Relaxed structures: Y2Sc2GaN5

In Y2Sc2GaN5, one Sc atom in 6 (site 2 of 2) was replaced by Mn, Zr or Pb. All runs used one cell of 30 atoms, in which the atoms and the lattice relaxed.

Mn substituting for Sc (site 2 of 2) in Y2Sc2GaN5 (R3m), 1 in 6, spin-polarized, relaxed in r2SCAN:
30
Lattice="-4.9465 2.809 0.028 0 5.618 0.056 0 1.743 -13.0964" pbc="T T T"
N -1.649 2.677 -11.823
N -3.291 5.497 -11.808
N -0.006 5.497 -11.808
Y -3.296 3.605 -10.358
Y -0.001 3.605 -10.358
Y -1.649 6.422 -10.325
N -4.92 4.533 -8.956
N -1.649 4.486 -8.87
N -3.324 7.342 -8.928
Mn -1.649 2.707 -7.694
Sc -3.309 5.526 -7.636
Sc -4.935 8.335 -7.608
N -3.321 3.696 -6.382
N -4.923 6.505 -6.354
N -1.649 6.577 -6.449
Sc -0.005 1.839 -5.152
Sc -1.649 4.586 -5.111
Sc -3.293 7.457 -5.096
N -1.649 2.757 -3.918
N -3.279 5.566 -3.87
N -0.018 5.566 -3.87
Ga -3.312 3.762 -2.703
Ga -1.649 6.537 -2.7
Ga -4.933 6.571 -2.675
N -4.942 4.723 -1.559
N -1.649 4.718 -1.547
N -3.302 7.532 -1.531
Y 0 0.026 -0.186
Y -1.649 2.834 -0.166
Y -3.297 5.644 -0.13

Mn substituting for Sc (site 2 of 2) in Y2Sc2GaN5 (R3m), 1 in 6, spin-polarized, relaxed in PBEsol (doubtful):
30
Lattice="-4.8533 2.8017 0.0003 0 5.6034 0.0006 0 1.8665 -12.9753" pbc="T T T"
N -1.618 2.801 -11.698
N -3.235 5.602 -11.724
N 0 5.602 -11.724
Y -3.238 3.737 -10.264
Y -4.851 6.538 -10.264
Y -1.618 6.533 -10.263
N -0.051 1.896 -8.821
N -1.618 4.61 -8.821
N -3.184 7.499 -8.82
Mn -1.618 2.798 -7.677
Sc -3.236 5.602 -7.607
Sc -4.853 8.404 -7.607
N -3.186 3.706 -6.416
N -0.05 3.706 -6.416
N -1.618 6.595 -6.417
Sc -0.026 1.882 -5.134
Sc -1.618 4.636 -5.134
Sc -3.209 7.485 -5.133
N -1.618 2.8 -3.928
N -3.235 5.603 -3.911
N 0 5.603 -3.911
Ga -3.251 3.745 -2.723
Ga -4.838 6.547 -2.723
Ga -1.618 6.52 -2.725
N 0 1.869 -1.592
N -1.618 4.669 -1.592
N -3.235 7.473 -1.591
Y -1.618 2.803 -0.18
Y -3.236 5.604 -0.17
Y 0 5.604 -0.17

Zr substituting for Sc (site 2 of 2) in Y2Sc2GaN5 (R3m), 1 in 6, relaxed in r2SCAN:
30
Lattice="-4.9108 2.8356 -0.0002 0 5.6711 -0.0003 0 1.8912 -13.2161" pbc="T T T"
N -1.637 2.836 -11.97
N -3.274 5.672 -11.972
N 0 5.672 -11.972
Y -3.279 3.784 -10.523
Y -4.906 6.62 -10.524
Y -1.637 6.611 -10.524
N -0.018 1.901 -9.035
N -1.637 4.707 -9.036
N -3.256 7.572 -9.036
Zr -1.637 2.836 -7.768
Sc -3.274 5.672 -7.77
Sc 0 5.672 -7.77
N -3.258 3.772 -6.488
N -0.016 3.772 -6.488
N -1.637 6.635 -6.488
Sc -4.904 4.723 -5.161
Sc -1.637 4.735 -5.161
Sc -3.28 7.559 -5.161
N -1.637 2.836 -3.95
N -3.274 5.672 -3.962
N 0 5.672 -3.962
Ga -3.267 3.777 -2.748
Ga -0.007 3.777 -2.748
Ga -1.637 6.624 -2.749
N -4.91 4.726 -1.631
N -1.637 4.726 -1.631
N -3.274 7.561 -1.631
Y -1.637 2.834 -0.186
Y -3.273 5.671 -0.19
Y -0.001 5.671 -0.19

Zr substituting for Sc (site 2 of 2) in Y2Sc2GaN5 (R3m), 1 in 6, relaxed in PBEsol:
30
Lattice="-4.8829 2.8196 -0.0002 0 5.6392 -0.0004 0 1.8808 -13.1199" pbc="T T T"
N -1.628 2.82 -11.882
N -3.255 5.64 -11.884
N 0 5.64 -11.884
Y -3.26 3.763 -10.444
Y -4.879 6.582 -10.445
Y -1.628 6.574 -10.445
N -0.016 1.89 -8.968
N -1.628 4.682 -8.968
N -3.239 7.529 -8.969
Zr -1.628 2.821 -7.711
Sc -3.255 5.64 -7.713
Sc 0 5.64 -7.713
N -3.241 3.752 -6.441
N -0.014 3.752 -6.441
N -1.628 6.596 -6.441
Sc -4.877 4.697 -5.126
Sc -1.628 4.708 -5.126
Sc -3.261 7.516 -5.126
N -1.628 2.82 -3.93
N -3.255 5.64 -3.94
N 0 5.64 -3.94
Ga -3.25 3.756 -2.728
Ga -0.006 3.756 -2.728
Ga -1.628 6.585 -2.729
N -4.882 4.699 -1.616
N -1.628 4.699 -1.616
N -3.256 7.518 -1.616
Y -1.628 2.818 -0.184
Y -3.254 5.639 -0.187
Y -0.001 5.639 -0.187

Pb substituting for Sc (site 2 of 2) in Y2Sc2GaN5 (R3m), 1 in 6, spin-polarized, relaxed in r2SCAN:
30
Lattice="-4.9679 2.8684 -0.0001 0 5.7367 -0.0001 0 1.9126 -13.2379" pbc="T T T"
N -1.656 2.868 -12
N -3.313 5.737 -12.015
N -4.967 8.606 -12.015
Y -3.309 3.823 -10.558
Y -0.003 3.823 -10.558
Y -1.656 6.696 -10.558
N -4.862 4.72 -9.153
N -1.656 4.904 -9.153
N -3.418 7.588 -9.153
Pb -1.656 2.869 -7.789
Sc -3.312 5.737 -7.769
Sc 0 5.737 -7.769
N -3.445 3.902 -6.424
N -1.656 6.539 -6.424
N -4.835 6.77 -6.424
Sc -4.958 4.775 -5.152
Sc -1.656 4.792 -5.152
Sc -3.322 7.643 -5.152
N -1.656 2.869 -3.963
N -3.312 5.737 -3.908
N 0 5.737 -3.908
Ga -3.321 3.83 -2.755
Ga -4.959 6.698 -2.755
Ga -1.656 6.682 -2.753
N -0.005 1.914 -1.606
N -1.656 4.777 -1.606
N -3.307 7.651 -1.606
Y -1.656 2.871 -0.216
Y -3.314 5.735 -0.212
Y -4.966 8.604 -0.213

Pb substituting for Sc (site 2 of 2) in Y2Sc2GaN5 (R3m), 1 in 6, spin-polarized, relaxed in PBEsol:
30
Lattice="-4.9399 2.8523 -0.0002 0 5.7045 -0.0003 0 1.9023 -13.1226" pbc="T T T"
N -1.647 2.852 -11.889
N -3.294 5.706 -11.904
N -4.939 8.558 -11.904
Y -3.29 3.802 -10.465
Y -0.003 3.802 -10.465
Y -1.647 6.659 -10.465
N -4.823 4.687 -9.056
N -1.647 4.889 -9.057
N -3.41 7.54 -9.057
Pb -1.647 2.853 -7.724
Sc -3.293 5.705 -7.709
Sc 0 5.705 -7.709
N -3.412 3.872 -6.373
N -1.647 6.519 -6.372
N -4.821 6.724 -6.373
Sc -4.933 4.751 -5.113
Sc -1.647 4.762 -5.113
Sc -3.3 7.603 -5.114
N -1.647 2.853 -3.937
N -3.294 5.705 -3.885
N 0 5.705 -3.885
Ga -3.303 3.808 -2.732
Ga -1.647 6.643 -2.731
Ga -4.93 6.661 -2.732
N -0.004 1.903 -1.588
N -1.647 4.75 -1.588
N -3.289 7.608 -1.588
Y -1.647 2.855 -0.214
Y -3.295 5.703 -0.21
Y -4.938 8.555 -0.21
